Relaxed structures: Li2CuO2

In Li2CuO2, one Cu atom in 5 was replaced by Fe, Ag or Au. All runs used one cell of 25 atoms, in which the atoms and the lattice relaxed.

Li2CuO2 (C2/m), relaxed in PBEsol (VASP):
{"group": "C2/m", "cell": {"a": 4.683, "b": 9.147, "c": 2.884, "beta": 128.0}, "sites": [["Cu", "2d", 0, 0.5, 0.5], ["Li", "4h", 0, 0.2045, 0.5], ["O", "4g", 0, 0.3573, 0]]}

Li2CuO2 (C2/m), relaxed in r2SCAN (VASP):
{"group": "C2/m", "cell": {"a": 4.668, "b": 9.224, "c": 2.888, "beta": 128.19}, "sites": [["Cu", "2d", 0, 0.5, 0.5], ["Li", "4h", 0, 0.2075, 0.5], ["O", "4g", 0, 0.3575, 0]]}

Li2CuO2 (started in C2/m), relaxed in LDA (SIESTA):
{"group": "Immm", "cell": {"a": 2.856, "b": 3.666, "c": 9.02}, "sites": [["Cu", "2d", 0, 0.5, 0], ["Li", "4j", 0, 0.5, 0.2978], ["O", "4i", 0, 0, 0.3556]]}

Fe substituting for Cu in Li2CuO2 (C2/m), 1 in 5, spin-polarized, relaxed in PBEsol (VASP):
{"group": "C2/m", "cell": {"a": 9.395, "b": 9.136, "c": 6.842, "beta": 123.89}, "sites": [["Cu", "4i", 0.1044, 0.5, 0.401], ["Cu", "4i", 0.1981, 0, 0.8], ["Fe", "2a", 0, 0, 0], ["Li", "4g", 0, 0.3026, 0], ["Li", "8j", 0.1022, 0.2045, 0.3993], ["Li", "8j", 0.199, 0.2944, 0.7945], ["O", "4h", 0, 0.3574, 0.5], ["O", "8j", 0.0947, 0.1414, 0.9103], ["O", "8j", 0.2003, 0.3545, 0.3008]]}

Fe substituting for Cu in Li2CuO2 (C2/m), 1 in 5, spin-polarized, relaxed in LDA (SIESTA):
{"group": "C2/m", "cell": {"a": 9.307, "b": 8.998, "c": 6.779, "beta": 123.72}, "sites": [["Cu", "4i", 0.1042, 0.5, 0.402], ["Cu", "4i", 0.1987, 0, 0.7995], ["Fe", "2a", 0, 0, 0], ["Li", "4g", 0, 0.3049, 0], ["Li", "8j", 0.1023, 0.202, 0.3995], ["Li", "8j", 0.1989, 0.297, 0.7949], ["O", "4h", 0, 0.3545, 0.5], ["O", "8j", 0.0946, 0.1422, 0.9103], ["O", "8j", 0.2002, 0.3526, 0.3004]]}

Ag substituting for Cu in Li2CuO2 (C2/m), 1 in 5, relaxed in PBEsol (VASP):
{"group": "C2/m", "cell": {"a": 9.584, "b": 9.237, "c": 6.948, "beta": 125.48}, "sites": [["Ag", "2a", 0, 0, 0], ["Cu", "4i", 0.0973, 0.5, 0.4006], ["Cu", "4i", 0.2039, 0, 0.7943], ["Li", "4g", 0, 0.2969, 0], ["Li", "8j", 0.0989, 0.2076, 0.4046], ["Li", "8j", 0.2017, 0.298, 0.802], ["O", "4h", 0, 0.3594, 0.5], ["O", "8j", 0.1078, 0.1469, 0.8855], ["O", "8j", 0.1964, 0.3587, 0.3005]]}

Ag substituting for Cu in Li2CuO2 (C2/m), 1 in 5, relaxed in LDA (SIESTA):
{"group": "C2/m", "cell": {"a": 9.489, "b": 9.12, "c": 6.881, "beta": 125.31}, "sites": [["Ag", "2a", 0, 0, 0], ["Cu", "4i", 0.0985, 0.5, 0.4008], ["Cu", "4i", 0.2032, 0, 0.7942], ["Li", "4g", 0, 0.2992, 0], ["Li", "8j", 0.0989, 0.2059, 0.4045], ["Li", "8j", 0.2018, 0.3, 0.8012], ["O", "4h", 0, 0.3586, 0.5], ["O", "8j", 0.1074, 0.1493, 0.8862], ["O", "8j", 0.197, 0.3567, 0.3012]]}

Au substituting for Cu in Li2CuO2 (C2/m), 1 in 5, relaxed in PBEsol (VASP):
{"group": "C2/m", "cell": {"a": 9.586, "b": 9.202, "c": 6.963, "beta": 125.28}, "sites": [["Au", "2a", 0, 0, 0], ["Cu", "4i", 0.102, 0.5, 0.3992], ["Cu", "4i", 0.2066, 0, 0.7929], ["Li", "4g", 0, 0.3024, 0], ["Li", "8j", 0.1002, 0.2088, 0.4025], ["Li", "8j", 0.1997, 0.2944, 0.7948], ["O", "4h", 0, 0.3598, 0.5], ["O", "8j", 0.1032, 0.145, 0.8988], ["O", "8j", 0.1969, 0.3529, 0.3027]]}

Au substituting for Cu in Li2CuO2 (C2/m), 1 in 5, relaxed in r2SCAN (VASP):
{"group": "C2/m", "cell": {"a": 9.583, "b": 9.296, "c": 6.955, "beta": 125.58}, "sites": [["Au", "2a", 0, 0, 0], ["Cu", "4i", 0.1028, 0.5, 0.3991], ["Cu", "4i", 0.2065, 0, 0.7922], ["Li", "4g", 0, 0.299, 0], ["Li", "8j", 0.1002, 0.2121, 0.4024], ["Li", "8j", 0.1997, 0.2914, 0.7948], ["O", "4h", 0, 0.3603, 0.5], ["O", "8j", 0.1026, 0.1454, 0.8992], ["O", "8j", 0.1972, 0.3527, 0.303]]}

Au substituting for Cu in Li2CuO2 (C2/m), 1 in 5, relaxed in LDA (SIESTA):
{"group": "C2/m", "cell": {"a": 9.51, "b": 9.075, "c": 6.906, "beta": 125.26}, "sites": [["Au", "2a", 0, 0, 0], ["Cu", "4i", 0.1016, 0.5, 0.4005], ["Cu", "4i", 0.2065, 0, 0.7921], ["Li", "4g", 0, 0.3049, 0], ["Li", "8j", 0.0998, 0.2069, 0.4029], ["Li", "8j", 0.2003, 0.2973, 0.7956], ["O", "4h", 0, 0.3575, 0.5], ["O", "8j", 0.1042, 0.1467, 0.8967], ["O", "8j", 0.1971, 0.3517, 0.3026]]}
